Relaxed structures: Ag3In

In Ag3In, one In atom in 8 was replaced by Mg, Al or Si. All runs used one cell of 32 atoms, in which the atoms and the lattice relaxed.

Ag3In (Pm-3m), relaxed in BEEF-vdW (VASP):
{"group": "Pm-3m", "cell": {"a": 4.295}, "sites": [["Ag", "3c", 0, 0.5, 0.5], ["In", "1a", 0, 0, 0]]}

Ag3In (Pm-3m), relaxed in r2SCAN+D3(BJ)-ATM (our DFT code):
{"group": "Pm-3m", "cell": {"a": 4.166}, "sites": [["Ag", "3c", 0, 0.5, 0.5], ["In", "1a", 0, 0, 0]]}

Mg substituting for In in Ag3In (Pm-3m), 1 in 8, relaxed in r2SCAN (our DFT code):
{"group": "Pm-3m", "cell": {"a": 8.355}, "sites": [["Ag", "12i", 0, 0.2483, 0.2483], ["Ag", "12j", 0.2498, 0.2498, 0.5], ["In", "1b", 0.5, 0.5, 0.5], ["In", "3c", 0, 0.5, 0.5], ["In", "3d", 0, 0, 0.5], ["Mg", "1a", 0, 0, 0]]}

Mg substituting for In in Ag3In (Pm-3m), 1 in 8, relaxed in PBEsol (our DFT code):
{"group": "Pm-3m", "cell": {"a": 8.265}, "sites": [["Ag", "12i", 0, 0.2485, 0.2485], ["Ag", "12j", 0.2499, 0.2499, 0.5], ["In", "1b", 0.5, 0.5, 0.5], ["In", "3c", 0, 0.5, 0.5], ["In", "3d", 0, 0, 0.5], ["Mg", "1a", 0, 0, 0]]}

Mg substituting for In in Ag3In (Pm-3m), 1 in 8, relaxed in BEEF-vdW (VASP):
{"group": "Pm-3m", "cell": {"a": 8.559}, "sites": [["Ag", "12i", 0, 0.2477, 0.2477], ["Ag", "12j", 0.2497, 0.2497, 0.5], ["In", "1b", 0.5, 0.5, 0.5], ["In", "3c", 0, 0.5, 0.5], ["In", "3d", 0, 0, 0.5], ["Mg", "1a", 0, 0, 0]]}

Mg substituting for In in Ag3In (Pm-3m), 1 in 8, relaxed in HSE03 (our DFT code):
{"group": "Pm-3m", "cell": {"a": 8.416}, "sites": [["Ag", "12i", 0, 0.2485, 0.2485], ["Ag", "12j", 0.2498, 0.2498, 0.5], ["In", "1b", 0.5, 0.5, 0.5], ["In", "3c", 0, 0.5, 0.5], ["In", "3d", 0, 0, 0.5], ["Mg", "1a", 0, 0, 0]]}

Mg substituting for In in Ag3In (Pm-3m), 1 in 8, relaxed in HSE06 (our DFT code):
{"group": "Pm-3m", "cell": {"a": 8.407}, "sites": [["Ag", "12i", 0, 0.2486, 0.2486], ["Ag", "12j", 0.2498, 0.2498, 0.5], ["In", "1b", 0.5, 0.5, 0.5], ["In", "3c", 0, 0.5, 0.5], ["In", "3d", 0, 0, 0.5], ["Mg", "1a", 0, 0, 0]]}

Al substituting for In in Ag3In (Pm-3m), 1 in 8, relaxed in r2SCAN (our DFT code):
{"group": "Pm-3m", "cell": {"a": 8.338}, "sites": [["Ag", "12i", 0, 0.2455, 0.2455], ["Ag", "12j", 0.2493, 0.2493, 0.5], ["Al", "1a", 0, 0, 0], ["In", "1b", 0.5, 0.5, 0.5], ["In", "3c", 0, 0.5, 0.5], ["In", "3d", 0, 0, 0.5]]}

Al substituting for In in Ag3In (Pm-3m), 1 in 8, relaxed in PBEsol (our DFT code):
{"group": "Pm-3m", "cell": {"a": 8.248}, "sites": [["Ag", "12i", 0, 0.2459, 0.2459], ["Ag", "12j", 0.2493, 0.2493, 0.5], ["Al", "1a", 0, 0, 0], ["In", "1b", 0.5, 0.5, 0.5], ["In", "3c", 0, 0.5, 0.5], ["In", "3d", 0, 0, 0.5]]}

Al substituting for In in Ag3In (Pm-3m), 1 in 8, relaxed in BEEF-vdW (VASP):
{"group": "Pm-3m", "cell": {"a": 8.55}, "sites": [["Ag", "12i", 0, 0.2449, 0.2449], ["Ag", "12j", 0.2491, 0.2491, 0.5], ["Al", "1a", 0, 0, 0], ["In", "1b", 0.5, 0.5, 0.5], ["In", "3c", 0, 0.5, 0.5], ["In", "3d", 0, 0, 0.5]]}

Al substituting for In in Ag3In (Pm-3m), 1 in 8, relaxed in HSE03 (our DFT code):
{"group": "Pm-3m", "cell": {"a": 8.397}, "sites": [["Ag", "12i", 0, 0.2456, 0.2456], ["Ag", "12j", 0.2493, 0.2493, 0.5], ["Al", "1a", 0, 0, 0], ["In", "1b", 0.5, 0.5, 0.5], ["In", "3c", 0, 0.5, 0.5], ["In", "3d", 0, 0, 0.5]]}

Al substituting for In in Ag3In (Pm-3m), 1 in 8, relaxed in HSE06 (our DFT code):
{"group": "Pm-3m", "cell": {"a": 8.387}, "sites": [["Ag", "12i", 0, 0.2457, 0.2457], ["Ag", "12j", 0.2493, 0.2493, 0.5], ["Al", "1a", 0, 0, 0], ["In", "1b", 0.5, 0.5, 0.5], ["In", "3c", 0, 0.5, 0.5], ["In", "3d", 0, 0, 0.5]]}

Si substituting for In in Ag3In (Pm-3m), 1 in 8, relaxed in r2SCAN (our DFT code):
{"group": "Pm-3m", "cell": {"a": 8.341}, "sites": [["Ag", "12i", 0, 0.2457, 0.2457], ["Ag", "12j", 0.2491, 0.2491, 0.5], ["In", "1b", 0.5, 0.5, 0.5], ["In", "3c", 0, 0.5, 0.5], ["In", "3d", 0, 0, 0.5], ["Si", "1a", 0, 0, 0]]}

Si substituting for In in Ag3In (Pm-3m), 1 in 8, relaxed in PBEsol (our DFT code):
{"group": "Pm-3m", "cell": {"a": 8.245}, "sites": [["Ag", "12i", 0, 0.2456, 0.2456], ["Ag", "12j", 0.2491, 0.2491, 0.5], ["In", "1b", 0.5, 0.5, 0.5], ["In", "3c", 0, 0.5, 0.5], ["In", "3d", 0, 0, 0.5], ["Si", "1a", 0, 0, 0]]}

Si substituting for In in Ag3In (Pm-3m), 1 in 8, relaxed in BEEF-vdW (VASP):
{"group": "Pm-3m", "cell": {"a": 8.553}, "sites": [["Ag", "12i", 0, 0.2452, 0.2452], ["Ag", "12j", 0.2487, 0.2487, 0.5], ["In", "1b", 0.5, 0.5, 0.5], ["In", "3c", 0, 0.5, 0.5], ["In", "3d", 0, 0, 0.5], ["Si", "1a", 0, 0, 0]]}

Si substituting for In in Ag3In (Pm-3m), 1 in 8, relaxed in r2SCAN+D3(BJ)-ATM (our DFT code):
{"group": "Pm-3m", "cell": {"a": 8.301}, "sites": [["Ag", "12i", 0, 0.2457, 0.2457], ["Ag", "12j", 0.2491, 0.2491, 0.5], ["In", "1b", 0.5, 0.5, 0.5], ["In", "3c", 0, 0.5, 0.5], ["In", "3d", 0, 0, 0.5], ["Si", "1a", 0, 0, 0]]}

Si substituting for In in Ag3In (Pm-3m), 1 in 8, relaxed in HSE03 (our DFT code):
{"group": "Pm-3m", "cell": {"a": 8.406}, "sites": [["Ag", "12i", 0, 0.2456, 0.2456], ["Ag", "12j", 0.249, 0.249, 0.5], ["In", "1b", 0.5, 0.5, 0.5], ["In", "3c", 0, 0.5, 0.5], ["In", "3d", 0, 0, 0.5], ["Si", "1a", 0, 0, 0]]}

Si substituting for In in Ag3In (Pm-3m), 1 in 8, relaxed in HSE06 (our DFT code):
{"group": "Pm-3m", "cell": {"a": 8.395}, "sites": [["Ag", "12i", 0, 0.2455, 0.2455], ["Ag", "12j", 0.2489, 0.2489, 0.5], ["In", "1b", 0.5, 0.5, 0.5], ["In", "3c", 0, 0.5, 0.5], ["In", "3d", 0, 0, 0.5], ["Si", "1a", 0, 0, 0]]}
